Crystal record: ScPb2BiO6 (Amm2)

ScPb2BiO6 was modelled from ScPb2NbO6 (Amm2; itself made from PbZrO3 by substitution) by replacing Nb by Bi.

The DFT code relaxed the cell in PBE, with the DFT code's soft PAW datasets, plane waves to 420 eV, Gaussian smearing of 0.02 eV. A copy was also relaxed with the machine-learned potential MACE-MPA-0 and r2SCAN.

Computing times, on virtual CPUs of a shared Intel Xeon (Granite Rapids) server
Method | k-points | One run
PBE | 4×7×7 | 1.9 min on 1 CPU
r2SCAN | 4×7×7 | 58 s on 1 CPU
MACE-MPA-0 | n/a | under 1 s on 1 CPU
One run is the wall time to compute the 10-atom cell from scratch, at fixed geometry with those k-points, plus any analysis of its bands, orbitals and charges, which differs between methods.

A machine-learned potential finds that this structure, once disturbed, distorts and gains at least 22 meV per atom. Spin-orbit coupling is left out of the properties listed below, though the crystal holds Bi and Pb.

The crystal is orthorhombic (Amm2). Its primitive cell in POSCAR format:
ScPb2BiO6
1.0
8.3826 0 0
0 2.9889 3.0283
0 -2.9889 3.0283
O Sc Bi Pb
6 1 1 2
Direct
0 0.0238 0.5602
0 0.5602 0.0238
0.7495 0.5529 0.5529
0.5 0.0277 0.579
0.5 0.579 0.0277
0.2505 0.5529 0.5529
0 0.5013 0.5013
0.5 0.5163 0.5163
0.783 0.9499 0.9499
0.217 0.9499 0.9499

Sc has 6 O at 2.04 to 2.24 Å; Bi has 6 O at 2.09 to 2.20 Å; Pb has 3 O at 2.42 to 2.48 Å.

Method | Band gap (eV) | Formation energy (eV/atom) | Volume per atom (Å³)
PBE | 0.00 | −1.554 | 15.17
MACE-MPA-0 | n/a | −1.745 | 15.37
r2SCAN | 0.13 | −1.748 | 14.59

It has no band gap in PBE.

At 0 K, MACE-MPA-0 finds it unstable, with imaginary vibration at the zone centre (down to 46i cm⁻¹).